Relaxed structures: Sr2ZnN2

In Sr2ZnN2, every Zn atom was replaced by Ca or Hg. Each began in the structure of Sr2ZnN2, and the atoms and the lattice relaxed within its symmetry.

Sr2ZnN2 (I4/mmm), relaxed in PBEsol (Quantum ESPRESSO):
{"group": "I4/mmm", "cell": {"a": 3.818, "c": 12.691}, "sites": [["N", "4e", 0, 0, 0.1435], ["Sr", "4e", 0, 0, 0.3415], ["Zn", "2a", 0, 0, 0]]}

Sr2CaN2 (I4/mmm), unstable to distortion according to a learned potential, relaxed in PBEsol (Quantum ESPRESSO):
{"group": "I4/mmm", "cell": {"a": 3.772, "c": 15.157}, "sites": [["Ca", "2a", 0, 0, 0], ["N", "4e", 0, 0, 0.1504], ["Sr", "4e", 0, 0, 0.3267]]}

Sr2HgN2 (I4/mmm), relaxed in PBEsol (Quantum ESPRESSO):
{"group": "I4/mmm", "cell": {"a": 3.832, "c": 13.443}, "sites": [["Hg", "2a", 0, 0, 0], ["N", "4e", 0, 0, 0.1523], ["Sr", "4e", 0, 0, 0.3362]]}
